Relaxed structures: CdZnTe2

Films of CdZnTe2 with (11-20) faces were cut to different thicknesses. Each has the bulk's composition, and bare surfaces. Indices refer to the conventional cell of the ordered crystal (R3m). On the cubic axes of the simpler crystal in which Zn and Cd aren't told apart, (11-20) is of the type {110}. The in-plane lattice was held at the bulk's, and all atoms relaxed.

The (11-20) surface of CdZnTe2 (R3m), 6.6 Å film, relaxed in PBEsol (GPAW):
12
Lattice="7.7025 0 0 -2.5372 7.2244 0 0 0 17.4207" pbc="T T F"
Te 3.979 2.784 6.229
Te -1.347 6.247 6.412
Cd 3.634 0.159 6.925
Zn 6.215 3.749 7.061
Te 0.121 2.536 8.71
Cd 2.829 3.434 8.71
Te 2.853 6.24 8.71
Zn -2.332 7.065 8.71
Zn 6.215 3.749 10.36
Cd 3.634 0.159 10.496
Te -1.347 6.247 11.008
Te 3.979 2.784 11.192

The (11-20) surface of CdZnTe2 (R3m), 8.8 Å film, relaxed in PBEsol (GPAW):
16
Lattice="7.7025 0 0 -2.5372 7.2244 0 0 0 19.6311" pbc="T T F"
Te 4.009 2.756 6.103
Te -1.348 6.261 6.44
Cd 3.601 0.215 7.064
Zn 6.148 3.771 7.122
Cd 2.702 3.508 8.435
Zn -2.417 7.136 8.648
Te 0.052 2.587 8.769
Te 2.794 6.274 8.844
Te 4.062 2.662 10.787
Te -1.216 6.199 10.862
Zn -1.148 3.524 10.983
Cd 1.434 7.121 11.196
Zn 7.416 0.159 12.509
Cd 2.332 3.828 12.567
Te -0.079 2.649 13.191
Te 2.74 6.368 13.528
